Relaxed structures: PtAgCu2

In PtAgCu2, one Cu atom in 16 was replaced by Ni or Au. All runs used one cell of 32 atoms, in which the atoms and the lattice relaxed.

PtAgCu2 (I4/mmm), relaxed in PBEsol:
{"group": "I4/mmm", "cell": {"a": 3.991, "c": 6.81}, "sites": [["Ag", "2b", 0, 0, 0.5], ["Cu", "4d", 0, 0.5, 0.25], ["Pt", "2a", 0, 0, 0]]}

PtAgCu2 (I4/mmm), relaxed in HSE06:
{"group": "I4/mmm", "cell": {"a": 4.041, "c": 6.912}, "sites": [["Ag", "2b", 0, 0, 0.5], ["Cu", "4d", 0, 0.5, 0.25], ["Pt", "2a", 0, 0, 0]]}

Ni substituting for Cu in PtAgCu2 (I4/mmm), 1 in 16, relaxed in r2SCAN:
{"group": "I-4m2", "cell": {"a": 8.109, "c": 13.413}, "sites": [["Ag", "8i", 0, 0.2496, 0.8746], ["Ag", "8i", 0, 0.2499, 0.3754], ["Cu", "2a", 0, 0, 0], ["Cu", "2b", 0, 0, 0.5], ["Cu", "2d", 0, 0.5, 0.75], ["Cu", "4e", 0, 0, 0.2502], ["Cu", "4f", 0, 0.5, 0.5002], ["Cu", "8g", 0.2493, 0.2493, 0], ["Cu", "8h", 0.2488, 0.2512, 0.25], ["Ni", "2c", 0, 0.5, 0.25], ["Pt", "8i", 0, 0.2502, 0.625], ["Pt", "8i", 0, 0.2515, 0.1258]]}

Ni substituting for Cu in PtAgCu2 (I4/mmm), 1 in 16, relaxed in PBEsol:
{"group": "I-4m2", "cell": {"a": 7.976, "c": 13.609}, "sites": [["Ag", "8i", 0, 0.25, 0.1254], ["Ag", "8i", 0, 0.2504, 0.6246], ["Cu", "2b", 0, 0, 0.5], ["Cu", "2c", 0, 0.5, 0.25], ["Cu", "2d", 0, 0.5, 0.75], ["Cu", "4e", 0, 0, 0.2503], ["Cu", "4f", 0, 0.5, 0.0002], ["Cu", "8g", 0.2486, 0.2486, 0], ["Cu", "8h", 0.2494, 0.2506, 0.75], ["Ni", "2a", 0, 0, 0], ["Pt", "8i", 0, 0.2486, 0.8756], ["Pt", "8i", 0, 0.2499, 0.3751]]}

Ni substituting for Cu in PtAgCu2 (I4/mmm), 1 in 16, relaxed in HSE06:
{"group": "I-4m2", "cell": {"a": 8.152, "c": 13.524}, "sites": [["Ag", "8i", 0, 0.2496, 0.8747], ["Ag", "8i", 0, 0.2502, 0.375], ["Cu", "2a", 0, 0, 0], ["Cu", "2b", 0, 0, 0.5], ["Cu", "2d", 0, 0.5, 0.75], ["Cu", "4e", 0, 0, 0.2502], ["Cu", "4f", 0, 0.5, 0], ["Cu", "8g", 0.2494, 0.2494, 0], ["Cu", "8h", 0.2489, 0.2511, 0.25], ["Ni", "2c", 0, 0.5, 0.25], ["Pt", "8i", 0, 0.2502, 0.625], ["Pt", "8i", 0, 0.2517, 0.1262]]}

Au substituting for Cu in PtAgCu2 (I4/mmm), 1 in 16, relaxed in r2SCAN:
{"group": "I-4m2", "cell": {"a": 8.071, "c": 13.797}, "sites": [["Ag", "8i", 0, 0.2449, 0.3791], ["Ag", "8i", 0, 0.2514, 0.8746], ["Au", "2c", 0, 0.5, 0.25], ["Cu", "2a", 0, 0, 0], ["Cu", "2b", 0, 0, 0.5], ["Cu", "2d", 0, 0.5, 0.75], ["Cu", "4e", 0, 0, 0.25], ["Cu", "4f", 0, 0.5, 0.5005], ["Cu", "8g", 0.25, 0.25, 0], ["Cu", "8h", 0.2498, 0.2502, 0.25], ["Pt", "8i", 0, 0.2438, 0.1203], ["Pt", "8i", 0, 0.2509, 0.6254]]}

Au substituting for Cu in PtAgCu2 (I4/mmm), 1 in 16, relaxed in PBEsol:
{"group": "I-4m2", "cell": {"a": 7.986, "c": 13.814}, "sites": [["Ag", "8i", 0, 0.2452, 0.3789], ["Ag", "8i", 0, 0.2513, 0.8747], ["Au", "2c", 0, 0.5, 0.25], ["Cu", "2a", 0, 0, 0], ["Cu", "2b", 0, 0, 0.5], ["Cu", "2d", 0, 0.5, 0.75], ["Cu", "4e", 0, 0, 0.25], ["Cu", "4f", 0, 0.5, 0.5003], ["Cu", "8g", 0.25, 0.25, 0], ["Cu", "8h", 0.2498, 0.2502, 0.25], ["Pt", "8i", 0, 0.2441, 0.1206], ["Pt", "8i", 0, 0.2509, 0.6253]]}

Au substituting for Cu in PtAgCu2 (I4/mmm), 1 in 16, relaxed in HSE06:
{"group": "I-4m2", "cell": {"a": 8.093, "c": 13.986}, "sites": [["Ag", "8i", 0, 0.2452, 0.3788], ["Ag", "8i", 0, 0.2512, 0.8748], ["Au", "2c", 0, 0.5, 0.25], ["Cu", "2a", 0, 0, 0], ["Cu", "2b", 0, 0, 0.5], ["Cu", "2d", 0, 0.5, 0.75], ["Cu", "4e", 0, 0, 0.2501], ["Cu", "4f", 0, 0.5, 0.5002], ["Cu", "8g", 0.2498, 0.2498, 0], ["Cu", "8h", 0.2497, 0.2503, 0.25], ["Pt", "8i", 0, 0.2443, 0.121], ["Pt", "8i", 0, 0.251, 0.6251]]}
